Relaxed structures: ReTe2

In ReTe2, every Re atom was replaced by Nb, Mo, Ta or W. Each began in the structure of ReTe2, and the atoms and the lattice relaxed within its symmetry.

ReTe2 (Pa-3), relaxed in PBEsol (GPAW):
{"group": "Pa-3", "cell": {"a": 6.462}, "sites": [["Re", "4a", 0, 0, 0], ["Te", "8c", 0.1343, 0.6343, 0.8657]]}

NbTe2 (Pa-3), unstable to distortion according to a learned potential, relaxed in PBEsol (GPAW):
{"group": "Pa-3", "cell": {"a": 6.781}, "sites": [["Nb", "4a", 0, 0, 0], ["Te", "8c", 0.1378, 0.6378, 0.8622]]}

MoTe2 (Pa-3), spin-polarized, relaxed in PBEsol (GPAW):
{"group": "Pa-3", "cell": {"a": 6.647}, "sites": [["Mo", "4a", 0, 0, 0], ["Te", "8c", 0.1303, 0.6303, 0.8697]]}

TaTe2 (Pa-3), unstable to distortion according to a learned potential, relaxed in PBEsol (GPAW):
{"group": "Pa-3", "cell": {"a": 6.776}, "sites": [["Ta", "4a", 0, 0, 0], ["Te", "8c", 0.1399, 0.6399, 0.8601]]}

WTe2 (Pa-3), relaxed in PBEsol (GPAW):
{"group": "Pa-3", "cell": {"a": 6.595}, "sites": [["Te", "8c", 0.1382, 0.6382, 0.8618], ["W", "4a", 0, 0, 0]]}

NbTe2 (Pa-3), held on the lattice of ReTe2, relaxed in PBEsol (GPAW):
{"group": "Pa-3", "cell": {"a": 6.462}, "sites": [["Nb", "4a", 0, 0, 0], ["Te", "8c", 0.1353, 0.6353, 0.8647]]}
